Relaxed structures: CdZn3Te4

A uniaxial stress strained CdZn3Te4 along [001]. Positive strain is tensile. The atoms and the rest of the lattice relaxed, so that the only stress is the imposed one.

CdZn3Te4 (Amm2), relaxed in PBE (GPAW):
{"group": "Amm2", "cell": {"a": 4.432, "b": 8.878, "c": 12.566}, "sites": [["Cd", "2a", 0, 0, 0.2515], ["Te", "2b", 0.5, 0, 0.1152], ["Te", "2b", 0.5, 0, 0.6247], ["Te", "4d", 0, 0.2405, 0.8796], ["Zn", "2a", 0, 0, 0.7494], ["Zn", "4e", 0.5, 0.2489, 0.5]]}

CdZn3Te4 (Amm2), +0.8% uniaxial strain along [001], relaxed in PBE (GPAW):
{"group": "Amm2", "cell": {"a": 4.42, "b": 8.853, "c": 12.666}, "sites": [["Cd", "2a", 0, 0, 0.2514], ["Te", "2b", 0.5, 0, 0.1152], ["Te", "2b", 0.5, 0, 0.6248], ["Te", "4d", 0, 0.2407, 0.8796], ["Zn", "2a", 0, 0, 0.7495], ["Zn", "4e", 0.5, 0.2488, 0.5]]}

CdZn3Te4 (Amm2), +1.6% uniaxial strain along [001], relaxed in PBE (GPAW):
{"group": "Amm2", "cell": {"a": 4.407, "b": 8.828, "c": 12.767}, "sites": [["Cd", "2a", 0, 0, 0.2513], ["Te", "2b", 0.5, 0, 0.1151], ["Te", "2b", 0.5, 0, 0.6249], ["Te", "4d", 0, 0.2408, 0.8796], ["Zn", "2a", 0, 0, 0.7496], ["Zn", "4e", 0.5, 0.2488, 0.5]]}

CdZn3Te4 (Amm2), +2.4% uniaxial strain along [001], relaxed in PBE (GPAW):
{"group": "Amm2", "cell": {"a": 4.395, "b": 8.804, "c": 12.867}, "sites": [["Cd", "2a", 0, 0, 0.2511], ["Te", "2b", 0.5, 0, 0.1151], ["Te", "2b", 0.5, 0, 0.625], ["Te", "4d", 0, 0.2409, 0.8796], ["Zn", "2a", 0, 0, 0.7497], ["Zn", "4e", 0.5, 0.2488, 0.5]]}

CdZn3Te4 (Amm2), +2.4% uniaxial strain along [001], other dimensions held, relaxed in PBE (GPAW):
{"group": "Amm2", "cell": {"a": 4.432, "b": 8.879, "c": 12.867}, "sites": [["Cd", "2a", 0, 0, 0.2512], ["Te", "2b", 0.5, 0, 0.1153], ["Te", "2b", 0.5, 0, 0.6249], ["Te", "4d", 0, 0.2409, 0.8796], ["Zn", "2a", 0, 0, 0.7497], ["Zn", "4e", 0.5, 0.2491, 0.5]]}
